Relaxed structures from a DFT study of interstitial Zn in Ta3N5 (Cmcm)

They can include metastable forms and reference structures, such as a clean host or a free molecule. Learned potentials proposed many of the starting structures, and made any amorphous part.

A periodic cell (N50Ta30Zn), relaxed in HSE06:
81
Lattice="0 -10.2616 0 0 0 10.2984 -9.6807 -5.1308 0" pbc="T T T"
Ta -7.821 -11.64 0.526
Ta -3.794 -11.638 0.52
Ta -9.659 -6.488 0.629
Ta -1.963 -6.483 0.617
Ta -5.812 -6.438 0.605
N -7.735 -7.101 0.734
N -3.899 -7.097 0.74
N -5.809 -12.082 0.842
N -0.036 -7.084 0.754
N -1.909 -1.971 0.751
N -7.681 -9.769 1.189
N -3.921 -9.774 1.19
N -0.005 -9.761 1.203
N -5.811 -4.573 1.189
N -1.952 -4.636 1.209
Zn -5.801 -10.175 2.026
Ta -5.842 -13.307 2.574
N -7.774 -12.689 2.563
Ta -7.694 -8.178 2.587
Ta -3.973 -8.17 2.583
Ta -0.041 -8.227 2.57
N -1.967 -7.564 2.563
N -9.658 -7.517 2.562
N -5.824 -7.272 2.57
Ta -1.953 -3.095 2.571
N -3.85 -2.409 2.571
N -7.753 -9.763 3.914
N -3.916 -9.768 3.917
N -0.012 -9.766 3.917
N -5.817 -4.591 3.933
N -1.945 -4.638 3.918
N -5.817 -12.163 4.357
N -7.738 -7.094 4.393
N -3.896 -7.088 4.386
N -0.026 -7.094 4.372
N -1.919 -1.966 4.376
Ta -7.775 -11.614 4.537
Ta -3.848 -11.625 4.54
Ta -1.949 -6.485 4.519
Ta -5.815 -6.437 4.541
Ta 0.001 -1.354 4.513
Ta -7.747 -8.877 5.744
Ta -3.873 -8.884 5.743
Ta -0.011 -8.883 5.746
Ta -5.811 -3.731 5.746
Ta -1.922 -3.75 5.753
N -7.752 -13.387 5.892
N -9.679 -8.276 5.899
N -1.943 -8.276 5.898
N -5.812 -8.247 5.922
N -3.871 -3.127 5.892
N -7.754 -10.726 6.362
N -3.863 -10.725 6.368
N -5.81 -5.559 6.385
N -1.938 -5.603 6.356
N 0 -0.468 6.358
N -5.811 -12.919 7.712
Ta -7.734 -12.258 7.691
Ta -3.868 -12.263 7.691
N -7.752 -7.81 7.715
N -3.871 -7.806 7.714
N -0.007 -7.832 7.715
Ta -9.677 -7.129 7.706
Ta -5.798 -7.134 7.699
Ta -1.921 -7.137 7.705
N -1.933 -2.711 7.713
N -7.79 -10.719 9.036
N -3.856 -10.719 9.033
N -5.817 -5.554 9.049
N -9.678 -5.601 9.064
N -1.95 -5.607 9.069
N -7.746 -13.373 9.544
N -1.945 -8.275 9.525
N -5.809 -8.233 9.503
N -3.875 -3.12 9.535
N -0.002 -3.142 9.528
Ta -7.759 -8.859 9.638
Ta -3.875 -8.86 9.645
Ta -0.023 -8.893 9.663
Ta -1.93 -3.758 9.663
Ta -5.814 -3.748 9.659

A periodic cell (N50Ta30Zn, charge +2), relaxed in DD-RSH-CAM:
81
Lattice="0 -10.2616 0 0 0 10.2984 -9.6807 -5.1308 0" pbc="T T T"
Ta -7.756 -11.627 0.565
Ta -3.867 -11.627 0.566
Ta -5.81 -6.482 0.589
Ta -1.921 -6.469 0.583
Ta -0.02 -1.334 0.584
N -7.76 -7.085 0.75
N -3.87 -7.089 0.75
N -0.001 -7.068 0.746
N -1.949 -1.941 0.747
N -5.816 -12.201 0.77
N -7.573 -9.76 1.234
N -4.09 -9.763 1.237
N -0.013 -9.75 1.194
N -5.815 -4.634 1.19
N -1.938 -4.623 1.195
Zn -5.852 -10.137 2.536
Ta -9.679 -13.353 2.553
N -7.746 -12.684 2.555
Ta -7.815 -8.132 2.55
Ta -3.846 -8.14 2.555
N -5.818 -7.528 2.554
N -1.925 -7.547 2.555
Ta -5.828 -3.141 2.553
Ta -1.978 -3.092 2.552
N -3.889 -2.422 2.555
N -0.033 -2.399 2.553
N -7.548 -9.763 3.872
N -4.103 -9.766 3.871
N -0.006 -9.751 3.916
N -5.807 -4.636 3.921
N -1.931 -4.623 3.915
N -5.817 -12.208 4.341
N -7.761 -7.088 4.356
N -3.871 -7.089 4.358
N -0.004 -7.07 4.362
N -1.949 -1.941 4.36
Ta -7.757 -11.629 4.541
Ta -3.871 -11.629 4.54
Ta -5.813 -6.48 4.524
Ta -1.924 -6.466 4.528
Ta -0.022 -1.334 4.528
Ta -0.009 -8.871 5.749
Ta -1.933 -3.743 5.746
Ta -7.739 -8.86 5.756
Ta -3.888 -8.858 5.752
Ta -5.811 -3.741 5.755
N -7.742 -13.374 5.89
N -9.676 -8.262 5.887
N -1.944 -8.266 5.889
N -5.811 -8.242 5.901
N -3.875 -3.112 5.889
N -7.807 -10.708 6.341
N -3.816 -10.707 6.341
N -9.678 -5.587 6.356
N -5.817 -5.583 6.356
N -1.948 -5.589 6.356
N -5.806 -12.912 7.703
Ta -7.742 -12.247 7.704
Ta -3.851 -12.244 7.703
N -7.739 -7.838 7.705
N -3.878 -7.835 7.705
N -0.002 -7.803 7.704
Ta -5.797 -7.122 7.706
Ta -1.92 -7.129 7.705
N -1.931 -2.675 7.704
Ta 0 -1.997 7.703
N -7.792 -10.708 9.061
N -3.819 -10.707 9.063
N -9.673 -5.587 9.05
N -5.806 -5.581 9.052
N -1.942 -5.588 9.052
N -7.744 -13.377 9.517
N -9.678 -8.263 9.525
N -1.944 -8.266 9.524
N -5.812 -8.241 9.515
N -3.877 -3.111 9.52
Ta -7.745 -8.855 9.64
Ta -3.889 -8.856 9.649
Ta -0.013 -8.872 9.656
Ta -5.814 -3.741 9.652
Ta -1.937 -3.741 9.659

A periodic cell (N50Ta30Zn, charge +1, atomic moments summing to 0.7 μB), relaxed in DD-RSH-CAM:
81
Lattice="0 -10.2616 0 0 0 10.2984 -9.6807 -5.1308 0" pbc="T T T"
Ta -7.81 -11.644 0.529
Ta -3.813 -11.646 0.526
Ta -9.673 -6.466 0.612
Ta -5.809 -6.471 0.605
Ta -1.947 -6.461 0.602
N -7.749 -7.095 0.749
N -3.88 -7.089 0.748
N -5.814 -12.115 0.833
N -0.024 -7.065 0.754
N -1.926 -1.95 0.754
N -9.673 -14.878 1.2
N -7.584 -9.759 1.22
N -4.034 -9.762 1.225
N -5.809 -4.608 1.19
N -1.948 -4.62 1.205
Zn -5.815 -10.255 2.093
N -7.76 -12.689 2.563
Ta -7.786 -8.16 2.581
Ta -3.868 -8.153 2.581
Ta -0.014 -8.224 2.571
N -5.816 -7.46 2.565
N -1.938 -7.54 2.559
Ta -5.838 -3.109 2.571
Ta -1.969 -3.09 2.573
N -3.875 -2.41 2.569
N -0.011 -2.388 2.564
N -7.649 -9.761 3.882
N -4 -9.758 3.884
N -0.018 -9.754 3.917
N -5.819 -4.629 3.927
N -1.949 -4.625 3.915
N -5.821 -12.197 4.361
N -7.754 -7.082 4.379
N -3.875 -7.082 4.379
N -0.01 -7.076 4.374
N -1.937 -1.947 4.378
Ta -7.758 -11.616 4.537
Ta -3.869 -11.619 4.523
Ta -5.814 -6.472 4.531
Ta -1.933 -6.463 4.533
Ta -0.013 -1.335 4.529
Ta -7.745 -8.866 5.74
Ta -5.812 -3.745 5.748
Ta -3.88 -8.873 5.755
Ta -0.013 -8.875 5.752
Ta -1.932 -3.74 5.758
N -7.747 -13.39 5.897
N -9.677 -8.272 5.894
N -1.942 -8.271 5.896
N -5.813 -8.249 5.905
N -3.877 -3.12 5.892
N -7.754 -10.714 6.353
N -3.848 -10.715 6.353
N -9.677 -5.592 6.363
N -5.803 -5.579 6.374
N -1.94 -5.591 6.363
N -5.81 -12.919 7.716
Ta -7.736 -12.248 7.685
Ta -3.864 -12.25 7.689
N -7.746 -7.824 7.713
N -3.874 -7.825 7.714
N -0.001 -7.82 7.713
Ta -9.678 -7.126 7.704
Ta -5.8 -7.128 7.699
Ta -1.92 -7.126 7.71
N -1.94 -2.699 7.708
N -7.826 -10.707 9.049
N -3.816 -10.706 9.05
N -5.818 -5.573 9.051
N -1.955 -5.59 9.059
N -0.006 -0.461 9.056
N -7.74 -13.366 9.545
N -1.945 -8.268 9.532
N -5.807 -8.234 9.519
N -3.884 -3.107 9.535
N -0.002 -3.131 9.53
Ta -7.756 -8.85 9.627
Ta -3.881 -8.845 9.643
Ta -0.021 -8.884 9.653
Ta -5.816 -3.759 9.654
Ta -1.933 -3.741 9.663

A periodic cell (N50Ta30Zn, charge +1, atomic moments summing to 0.8 μB), relaxed in DD-RSH-CAM:
81
Lattice="0 -10.2616 0 0 0 10.2984 -9.6807 -5.1308 0" pbc="T T T"
Ta -7.755 -11.623 0.564
Ta -3.865 -11.634 0.559
Ta -5.809 -6.487 0.582
Ta -1.92 -6.462 0.585
Ta -0.017 -1.339 0.596
N -7.756 -7.087 0.75
N 0 -7.067 0.747
N -1.95 -1.944 0.748
N -5.82 -12.206 0.767
N -3.864 -7.085 0.753
N -7.553 -9.755 1.233
N -4.101 -9.765 1.238
N -0.003 -9.752 1.197
N -5.812 -4.636 1.19
N -1.944 -4.62 1.201
Zn -5.839 -10.139 2.541
Ta -7.81 -8.133 2.547
Ta -5.829 -3.142 2.549
Ta -9.678 -13.354 2.556
N -7.745 -12.679 2.556
Ta -3.847 -8.133 2.554
N -5.813 -7.508 2.56
N -1.918 -7.545 2.552
Ta -1.978 -3.088 2.558
N -3.895 -2.412 2.555
N -0.033 -2.405 2.557
N -7.541 -9.762 3.869
N -4.11 -9.765 3.869
N -0.008 -9.752 3.915
N -5.816 -4.636 3.922
N -1.952 -4.619 3.913
N -5.821 -12.211 4.347
N -7.758 -7.085 4.357
N -3.865 -7.087 4.359
N -0.002 -7.068 4.362
N -1.949 -1.94 4.366
Ta -7.751 -11.63 4.545
Ta -3.869 -11.628 4.538
Ta -5.814 -6.485 4.524
Ta -1.924 -6.462 4.527
Ta -0.019 -1.338 4.525
Ta -5.813 -3.743 5.75
Ta -3.889 -8.858 5.764
Ta -0.018 -8.876 5.75
Ta -7.741 -8.85 5.752
Ta -1.932 -3.737 5.755
N -7.746 -13.377 5.891
N -9.68 -8.267 5.878
N -1.94 -8.267 5.879
N -5.809 -8.241 5.889
N -3.882 -3.111 5.888
N -7.797 -10.704 6.341
N -3.814 -10.708 6.343
N -9.674 -5.594 6.357
N -5.801 -5.583 6.361
N -1.942 -5.59 6.357
N -5.814 -12.914 7.704
Ta -3.856 -12.251 7.706
Ta -7.746 -12.245 7.699
N -7.738 -7.838 7.697
N -3.874 -7.835 7.703
N -0.001 -7.815 7.706
Ta -9.675 -7.137 7.704
Ta -5.8 -7.128 7.702
Ta -1.926 -7.126 7.71
N -1.942 -2.689 7.702
N -5.815 -5.583 9.047
N -7.799 -10.704 9.059
N -3.822 -10.707 9.061
N -1.938 -5.587 9.052
N -0.004 -0.464 9.05
N -7.745 -13.376 9.52
N -1.943 -8.268 9.532
N -5.803 -8.236 9.518
N -3.885 -3.114 9.515
N -0.001 -3.131 9.528
Ta -7.743 -8.848 9.626
Ta -3.892 -8.852 9.653
Ta -0.017 -8.878 9.651
Ta -5.817 -3.743 9.654
Ta -1.933 -3.728 9.663

A periodic cell (N50Ta30Zn), relaxed in DD-RSH-CAM:
81
Lattice="0 -10.2616 0 0 0 10.2984 -9.6807 -5.1308 0" pbc="T T T"
Ta -7.819 -11.638 0.518
Ta -3.802 -11.638 0.516
Ta -9.664 -6.47 0.622
Ta -5.808 -6.45 0.609
Ta -1.954 -6.462 0.611
N -7.742 -7.096 0.742
N -3.888 -7.091 0.744
N -5.811 -12.105 0.829
N -0.032 -7.066 0.755
N -1.915 -1.957 0.757
N -9.666 -14.881 1.202
N -7.607 -9.764 1.203
N -3.999 -9.769 1.215
N -5.803 -4.592 1.195
N -1.949 -4.625 1.21
Zn -5.814 -10.239 2.081
Ta -5.846 -13.33 2.572
N -7.766 -12.686 2.562
Ta -7.742 -8.173 2.581
Ta -3.92 -8.162 2.583
Ta -0.03 -8.22 2.571
N -1.955 -7.551 2.559
N -9.671 -7.514 2.56
N -5.82 -7.364 2.566
Ta -1.959 -3.084 2.575
N -3.864 -2.396 2.574
N -7.696 -9.765 3.889
N -3.963 -9.763 3.899
N -0.018 -9.758 3.912
N -5.824 -4.613 3.927
N -1.959 -4.632 3.912
N -5.821 -12.175 4.371
N -7.747 -7.086 4.388
N -3.885 -7.083 4.385
N -0.021 -7.08 4.375
N -1.923 -1.953 4.377
Ta -7.769 -11.612 4.546
Ta -3.859 -11.621 4.535
Ta -5.814 -6.455 4.533
Ta -1.946 -6.468 4.527
Ta -0.003 -1.338 4.522
Ta -7.746 -8.875 5.734
Ta -0.015 -8.878 5.745
Ta -5.811 -3.739 5.737
Ta -3.875 -8.887 5.752
Ta -1.926 -3.745 5.757
N -7.75 -13.395 5.893
N -9.676 -8.28 5.892
N -1.941 -8.278 5.893
N -5.813 -8.249 5.911
N -3.872 -3.125 5.89
N -7.738 -10.721 6.363
N -3.857 -10.722 6.369
N -9.675 -5.596 6.362
N -5.797 -5.568 6.383
N -1.936 -5.597 6.364
N -5.81 -12.931 7.72
Ta -7.728 -12.257 7.684
Ta -3.868 -12.261 7.691
N -7.748 -7.822 7.714
N -3.872 -7.822 7.713
N -0.007 -7.834 7.713
Ta -9.677 -7.127 7.7
Ta -5.799 -7.132 7.696
Ta -1.92 -7.131 7.707
N -1.937 -2.719 7.708
N -7.819 -10.711 9.033
N -3.837 -10.713 9.037
N -5.822 -5.566 9.05
N -1.956 -5.597 9.063
N -0.017 -0.466 9.056
N -7.745 -13.37 9.546
N -1.947 -8.27 9.531
N -5.804 -8.23 9.51
N -3.879 -3.115 9.536
N -0.002 -3.133 9.531
Ta -7.758 -8.858 9.626
Ta -3.878 -8.854 9.652
Ta -0.025 -8.891 9.654
Ta -5.816 -3.756 9.661
Ta -1.929 -3.746 9.663
